Tetragonal SmFe2Pb2 from first principles

The starting structure is that of SmRu2Ge2 (I4/mmm), with Ge replaced by Pb and Ru replaced by Fe.

PBEsol: plane-wave DFT (VASP), gave the structure
SevenNet-0: machine-learned potential, relaxed for itself

Computing times, on virtual CPUs of a shared server
Method | k-points | One run
PBEsol (VASP) | 9×9×9 | 9.8 min on 8 CPUs
SevenNet-0 | n/a | under 1 s on 1 CPU
One run is the wall time to compute the 5-atom cell from scratch, at fixed geometry with those k-points, plus any analysis of its bands, orbitals and charges, which differs between methods.

A machine-learned potential finds that this structure, once disturbed, distorts and gains at least 123 meV per atom. The density of states is a broadened average over interpolated bands, and can be 20% or more from the value at the Fermi level itself. PBEsol: The 4f electrons are frozen in the core as in Lu3+, so there are no 4f levels or moments; without U the 4f levels lie too near the Fermi level. Bulk SmFe2Pb2 was computed with parallel spins. At its relaxed geometry under PBEsol, one antiparallel start ends about 80 meV per magnetic atom higher, and no other order was tried.

The crystal is tetragonal, I4/mmm (No. 139), with a = 4.109 Å, c = 12.831 Å. Its sites are Fe 4d (0, 1/2, 1/4); Sm 2a (0, 0, 0); Pb 4e (0, 0, 0.3791).

At 0 K, SevenNet-0 finds it unstable, with imaginary vibration at the zone centre (down to 51i cm⁻¹). In PBEsol it is unstable against its elements.

Method | Formation energy (eV/atom) | Spin moment per atom (μB) | Volume per atom (Å³) | Density of states at E_F (states/eV per atom)
PBEsol | 0.178 | 2.13 | 21.67 | 2.44
SevenNet-0 | 0.118 | n/a | 20.66 | n/a

It has no band gap in PBEsol, and the states at the Fermi level are mainly Sm f.